Cubic Eu3Ir4Ge4 from first principles

The starting structure is Materials Project mp-1095238.

VASP relaxed the atoms and the lattice in PBE+U, with PBE PAW potentials (Ge_d, Eu, Ir), a 520 eV cutoff, Gaussian smearing of 0.1 eV, U = 6 eV on Eu f and 5×5×5 k-points along the computed cell's own vectors. The spins are collinear and spin–orbit coupling is left out, so no moment has an orbital part. An atom's moment is the part within a sphere round it, so the atoms' moments needn't add up to the cell's. In a test, a search of spin orders like the one below ended with antiparallel spins for three in four known antiferromagnets, and with parallel ones for seven in eight ferromagnets.

Computing times, on virtual CPUs of a shared server
Method | k-points | Work | Runs | Total CPU time
PBE+U (VASP) | 5×5×5 | 1 cell of 11 atoms, relaxed | 8 | 55 h
A total includes any relaxation, mostly from another method's geometry, and further runs for band edges, spin states, other properties or references, whose cells and meshes can differ.

The PBE+U formation energy is against the pure elements, each relaxed by the same method, and has no fitted corrections. In a test on known compounds, such values lay typically 0.05 eV per atom from measured enthalpies, and over 0.18 in one case of ten. It doesn't show whether the crystal is stable against other compounds.

The crystal is cubic (I-43m). Its 11-atom cell in JSON:
{"lattice_angstrom": [[-3.8728, 3.8728, 3.8728], [3.8728, -3.8728, 3.8728], [3.8728, 3.8728, -3.8728]], "species": ["Ge", "Ge", "Ge", "Ge", "Eu", "Eu", "Eu", "Ir", "Ir", "Ir", "Ir"], "fractional": [[0.0, 0.3759, 0.0], [0.0, 0.0, 0.3759], [0.6241, 0.6241, 0.6241], [0.3759, 0.0, 0.0], [0.5, 0.5, 0.0], [0.5, 0.0, 0.5], [0.0, 0.5, 0.5], [0.0, 0.7352, 0.0], [0.0, 0.0, 0.7352], [0.2648, 0.2648, 0.2648], [0.7352, 0.0, 0.0]]}

Spin moments in μB, in the same order of atoms:
PBE+U: 0.00 0.00 0.00 0.00 6.73 6.73 6.73 −0.02 −0.02 −0.02 −0.02

Property | Method and value
Net spin moment of the 11-atom cell | PBE+U gives 21.20 μB
Formation energy | PBE+U gives −0.643 eV/atom
Volume | PBE+U gives 21.12 Å³ per atom

In PBE+U the state given has parallel spins, and no gap or one of under 0.1 eV. Its spins started with sizes of 7 μB on Eu. The crystal was first relaxed from a start with parallel spins, and two other patterns of signs were then tried at that geometry. The first state is the one given. The nearest other had antiparallel spins that cancel, and lay within 1 meV per atom of Eu of it, above or below. So small a difference leaves the true order open. The relaxation kept the symmetry of the atoms and their starting spins. Any distortions of under 0.02 Å were then averaged out.